Monoclinic Ir2Co8NiRh from first principles

This crystal was modelled from IrCo4Ni (C2; itself made from Co by substitution) by replacing 50% of the Ni by Pt in an ordered pattern, then replacing Pt by Rh.

PBEsol: plane-wave DFT (VASP), gave the structure
PET-OMat-S: machine-learned potential, relaxed for itself
r2SCAN: meta-GGA DFT (VASP), at the PBEsol geometry

Computing times, on virtual CPUs of a shared Intel Xeon server
Method | k-points | One run
PBEsol (VASP) | 7×6×6 | not given
r2SCAN (VASP) | 7×6×6 | not given
MS-B86bl (VASP) | 7×6×6 | not given
PET-OMat-S | n/a | under 1 s on 1 CPU
PBEsol+DMFT (w2dynamics) | 8×6×6 | 17 min on 16 CPUs
One run is the wall time to compute the 12-atom cell from scratch, at fixed geometry with those k-points, plus any analysis of its bands, orbitals and charges, which differs between methods. DMFT's k-points and times are for primitive cells, which can have fewer atoms, and one run covers its bands and all the iterations of its loop.

The density of states is a broadened average over interpolated bands, and can be 20% or more from the value at the Fermi level itself. The spins were started parallel, and another order may lie lower.

The crystal is monoclinic (C2). Its primitive cell in extended XYZ format, in Å:
12
Lattice="-4.3829 0 -0.0003 0.7308 -3.7886 4.1157 0.7308 3.7886 4.1157" pbc="T T T"
Co -1.461 2.504 4.116
Co 0.731 -1.24 4.116
Co -2.218 1.298 6.153
Co -0.704 1.298 2.079
Co -2.934 -0.029 2.078
Co 0.012 -0.029 6.153
Co -2.189 -1.268 6.192
Co -0.733 -1.268 2.039
Rh -1.461 -2.525 4.116
Ni 0.731 1.261 4.116
Ir 0.731 3.756 4.116
Ir -1.461 0.032 4.116

At 0 K, PET-OMat-S finds no imaginary vibration in a supercell of 24 atoms. In PBEsol it is unstable against its elements.

Property | PBEsol | PET-OMat-S | r2SCAN
Formation energy (eV/atom) | 0.048 | 0.040 | n/a
Spin moment per atom (μB) | 1.14 | n/a | 1.45
Volume per atom (Å³) | 11.39 | 11.91 | n/a
Bulk modulus (GPa) | n/a | 160 | n/a
Density of states within 0.4 eV of E_F (states/eV per atom) | 1.39 | n/a | 0.96

It has no band gap in PBEsol, and the states at the Fermi level are mainly Co d. Dynamical mean-field theory (PBEsol+DMFT in w2dynamics; U = 7.3 eV and J = 0.88 eV on Co d; U = 8.5 eV and J = 0.93 eV on Ni d; U = 4.5 eV and J = 0.67 eV on Rh d) describes the paramagnet at 600 K. Such results depend on U and J. The paramagnet is a Fermi liquid. It has a mass enhancement of 1.9 and unscreened d moments of up to 0.8 μB.